Relaxed structures: Pb5Ge3O8

In Pb5Ge3O8, every Pb atom was replaced by Sr or Sn. Each began in the structure of Pb5Ge3O8, and the atoms and the lattice relaxed within its symmetry.

Sr5Ge3O8 (I4mm), unstable to distortion according to a learned potential, relaxed in PBEsol (VASP):
{"group": "I4mm", "cell": {"a": 8.205, "c": 7.016}, "sites": [["Ge", "2a", 0, 0, 0.8834], ["Ge", "4b", 0, 0.5, 0.3871], ["O", "8d", 0, 0.2337, 0.9781], ["O", "8d", 0, 0.2733, 0.466], ["Sr", "2a", 0, 0, 0.3602], ["Sr", "8c", 0.2396, 0.2396, 0.6764]]}

Sn5Ge3O8 (I4mm), unstable to distortion according to a learned potential, relaxed in PBEsol (VASP):
{"group": "I4mm", "cell": {"a": 7.435, "c": 9.176}, "sites": [["Ge", "2a", 0, 0, 0.8858], ["Ge", "4b", 0, 0.5, 0.3893], ["O", "8d", 0, 0.2469, 0.9919], ["O", "8d", 0, 0.2581, 0.4984], ["Sn", "2a", 0, 0, 0.3706], ["Sn", "8c", 0.2479, 0.2479, 0.126]]}

Sn5Ge3O8 (I4mm), held on the lattice of Pb5Ge3O8, relaxed in r2SCAN (VASP):
{"group": "I4mm", "cell": {"a": 7.62, "c": 9.788}, "sites": [["Ge", "2a", 0, 0, 0.8953], ["Ge", "4b", 0, 0.5, 0.3983], ["O", "8d", 0, 0.2465, 0.9942], ["O", "8d", 0, 0.2587, 0.498], ["Sn", "2a", 0, 0, 0.3803], ["Sn", "8c", 0.2474, 0.2474, 0.1148]]}

Sn5Ge3O8 (I4mm), held on the lattice of Pb5Ge3O8, relaxed in PBEsol (VASP):
{"group": "I4mm", "cell": {"a": 7.615, "c": 9.455}, "sites": [["Ge", "2a", 0, 0, 0.8911], ["Ge", "4b", 0, 0.5, 0.3944], ["O", "8d", 0, 0.2467, 0.993], ["O", "8d", 0, 0.2585, 0.4984], ["Sn", "2a", 0, 0, 0.3767], ["Sn", "8c", 0.2473, 0.2473, 0.1194]]}
